Computed properties of MoWPt4Co2 (Amm2)

This crystal was modelled from MoRh2Co (Cmcm) by replacing Rh by Pt, then making a 1 + 1 superlattice of Mo and W (001) planes ({0001} on the underlying hexagonal axes).

We optimised the atoms and lattice with plane-wave PBEsol in VASP, keeping the symmetry. We then ran r2SCAN (VASP) on the result. For comparison we relaxed it with the machine-learned potential SevenNet-l3i5.

Computing times, on virtual CPUs of a shared Intel Xeon server
Method | k-points | One run
PBEsol (VASP) | 9×8×8 | not given
r2SCAN (VASP) | 9×8×8 | not given
SevenNet-l3i5 | n/a | under 1 s on 1 CPU
PBEsol+DMFT (w2dynamics) | 8×8×8 | 11 min on 16 CPUs
One run is the wall time to compute the 8-atom cell from scratch, at fixed geometry with those k-points, plus any analysis of its bands, orbitals and charges, which differs between methods. DMFT's k-points and times are for primitive cells, which can have fewer atoms, and one run covers its bands and all the iterations of its loop.

The density of states is a broadened average over interpolated bands, and can be 20% or more from the value at the Fermi level itself. Bulk MoWPt4Co2 (1 + 1 superlattice) was computed with parallel spins. At its relaxed geometry under PBEsol, one antiparallel start ends within 15 meV per magnetic atom, so the true order is left open.

The crystal is orthorhombic (Amm2). Its primitive cell in POSCAR format:
MoWPt4Co2
1.0
0 0 4.3801
5.336 0 0
-2.668 4.7285 0
Co W Mo Pt
2 1 1 4
Direct
0.25 0.673 0.346
0.75 0.3276 0.6553
0.25 0.1729 0.3457
0.75 0.8271 0.6542
0.25 0.6624 0.825
0.75 0.3381 0.1743
0.75 0.8362 0.1743
0.25 0.1627 0.825

Formation energy (eV/atom): PBEsol gives −0.210, SevenNet-l3i5 gives −0.256
Spin moment per atom (μB): PBEsol gives 0.14, r2SCAN gives 0.42
Volume per atom (Å³): PBEsol gives 13.81, SevenNet-l3i5 gives 14.37
Bulk modulus (GPa): SevenNet-l3i5 gives 243
Density of states within 0.4 eV of E_F (states/eV per atom): PBEsol gives 0.96, r2SCAN gives 0.87

It has no band gap in PBEsol, and the states at the Fermi level are mainly Co d and Pt d. Dynamical mean-field theory (PBEsol+DMFT in w2dynamics; U = 7.3 eV and J = 0.88 eV on Co d; U = 3.2 eV and J = 0.53 eV on Mo d) describes the paramagnet at 600 K. Such results depend on U and J. The paramagnet is a Fermi liquid. It has a mass enhancement of 1.4 and no large unscreened d moment.

At 0 K, SevenNet-l3i5 finds no imaginary vibration in a supercell of 64 atoms.